Computed properties of HfZr2Zn3 (I4/mmm)

HfZr2Zn3 was modelled from HfZr2Zn3 (P4/mmm) by rearranging the Zr and Hf atoms into a pattern of space group I4/mmm.

We optimised the atoms and lattice with plane-wave r2SCAN in VASP, keeping the symmetry. We then ran optPBE-vdW (VASP) on the result. For comparison we relaxed it with PBEsol (GPAW) and the machine-learned potential PET-OMAD-S.

Computing times, on virtual CPUs of a shared Intel Xeon server
Method | k-points | One run
r2SCAN (VASP) | 7×7×7 | not given
r2SCAN (GPAW) | 7×7×7 | 34 min on 8 CPUs
PBEsol (GPAW) | 7×7×7 | 14 min on 8 CPUs
optPBE-vdW (VASP) | 7×7×7 | not given
PET-OMAD-S | n/a | under 1 s on 1 CPU
One run is the wall time to compute the 12-atom cell from scratch, at fixed geometry with those k-points, plus any analysis of its bands, orbitals and charges, which differs between methods.

optPBE-vdW is a nonlocal van der Waals functional whose exchange was fitted to molecular dimers. The density of states is a broadened average over interpolated bands, and can be 20% or more from the value at the Fermi level itself. The k-mesh alone can make changes of about 3% in the density of states, so its trend here is hardly resolved.

The crystal is tetragonal (I4/mmm). Its primitive cell in extended XYZ format, in Å:
12
Lattice="-3.3054 3.3054 0 -3.3054 -3.3054 0 3.3054 0 9.9323" pbc="T T T"
Zn -1.653 -1.653 4.995
Zn -1.653 1.653 4.995
Zn -1.653 -1.653 1.626
Zn -1.653 1.653 1.626
Zn -1.653 -1.653 8.277
Zn -1.653 1.653 8.277
Zr 0 0 3.311
Zr -3.305 0 3.311
Zr 0 0 6.648
Zr -3.305 0 9.906
Hf -3.305 0 6.61
Hf -3.305 0 0.012

Formation energy (eV/atom): r2SCAN gives −0.295, PBEsol gives −0.275, PET-OMAD-S gives −0.283
Volume per atom (Å³): r2SCAN gives 18.09, PBEsol gives 17.63, PET-OMAD-S gives 17.68
Bulk modulus (GPa): PET-OMAD-S gives 114
Density of states within 0.4 eV of E_F (states/eV per atom): r2SCAN gives 0.41, PBEsol gives 0.47, optPBE-vdW gives 0.50

It has no band gap in r2SCAN, and the states at the Fermi level are mainly Zr d and Hf d.

At 0 K, PET-OMAD-S finds no imaginary vibration in a supercell of 48 atoms.